Al2GeO (I-42d)

This crystal was derived from Al2GeS (I-42d) by replacing S by O.

How was it computed?
Structure relaxed by r2SCAN in a DFT program. Relaxed separately: PBEsol and the machine-learned potential PET-OMAD-S.

Computing times, on virtual CPUs of a shared AMD EPYC server
Method | k-points | One run
r2SCAN | 9×9×9 | 65 s on 1 CPU
PBEsol | 9×9×9 | 27 s on 1 CPU
r2SCAN+rVV10 | 9×9×9 | 36 s on 1 CPU
HSE06 | 9×9×9 | 70 s on 8 CPUs
PET-OMAD-S | n/a | under 1 s on 1 CPU
One run is the wall time to compute the 8-atom cell from scratch, at fixed geometry with those k-points, plus any analysis of its bands, orbitals and charges, which differs between methods.

A machine-learned potential finds that this structure, once disturbed, distorts and gains at least 128 meV per atom. The density of states is a broadened average over interpolated bands, and can be 20% or more from the value at the Fermi level itself.

What does the calculation predict?
Property | r2SCAN | PBEsol | PET-OMAD-S
Formation energy (eV/atom) | −1.005 | −0.948 | n/a
Volume per atom (Å³) | 15.72 | 15.73 | 15.80
Density of states at E_F (states/eV per atom) | 0.06 | 0.09 | n/a
Highest phonon at Γ (cm⁻¹) | n/a | 462 | 441

It has no band gap in r2SCAN, and the states at the Fermi level are mainly Ge p and Al p. It has none in HSE06 either.

What is known of its stability?
At 0 K, PBEsol finds it unstable against strain.

Where are the atoms?
data_Al2GeO
_symmetry_space_group_name_H-M 'I-42d'
_symmetry_Int_Tables_number 122
_cell_length_a 4.888
_cell_length_b 4.888
_cell_length_c 10.529
_cell_angle_alpha 90
_cell_angle_beta 90
_cell_angle_gamma 90
loop_
_atom_site_label
_atom_site_fract_x
_atom_site_fract_y
_atom_site_fract_z
Al1 0.25 0.1612 0.375
O1 0 0 0.5
Ge1 0 0 0